Pb5Si2C3 (Cm)

Pb5Si2C3 was built from Ge5Si2C3 (Cm; itself made from C by substitution) by replacing Ge by Pb.

How was it computed?
We optimised the atoms and lattice with plane-wave PBEsol in VASP, keeping the symmetry.

Computing times, on virtual CPUs of a shared Intel Xeon server
Method | k-points | One run
PBEsol (VASP) | 10×6×10 | 3.7 min on 6 CPUs
LAK (VASP) | 10×6×10 | 12 min on 2 CPUs
One run is the wall time to compute the 10-atom cell from scratch, at fixed geometry with those k-points, plus any analysis of its bands, orbitals and charges, which differs between methods.

An atom moved by 1.0 Å as the cell relaxed, so its bonds may not be those that it was built with. The cell's proportions changed by 24% as it relaxed. A machine-learned potential finds that this structure, once disturbed, distorts and gains at least 337 meV per atom. The formation energy's elemental references include diamond-cubic C. The density of states is a broadened average over interpolated bands, and can be 20% or more from the value at the Fermi level itself.

Where are the atoms?
Monoclinic, Cm (No. 8), with a = 26.734 Å, b = 2.896 Å, c = 5.575 Å, β = 98.6°
C 2a (0.4810, 0, 0.322), 2a (0.4400, 0, 0.451), 2a (0.9217, 0, 0.519)
Si 2a (0.1791, 0, 0.096), 2a (0.0893, 0, 0.005)
Pb 2a (0.9818, 0, 0.958), 2a (0.8437, 0, 0.665), 2a (0.2870, 0, 0.141), 2a (0.7063, 0, 0.609), 2a (0.5701, 0, 0.485)

What does the calculation predict?
Property | PBEsol
Formation energy (eV/atom) | 0.828
Volume per atom (Å³) | 21.34
Density of states at E_F (states/eV per atom) | 0.35

It has no band gap in PBEsol, and the states at the Fermi level are mainly Pb p and C p. With 13×8×13 k-points in place of 10×6×10, PBEsol gives a density of states at E_F of 0.41 states/eV per atom. The machine-learned potential PET-MAD-S 1.6 has no result, as it relaxes the crystal to another structure.

What is known of its stability?
In PBEsol it is unstable against its elements.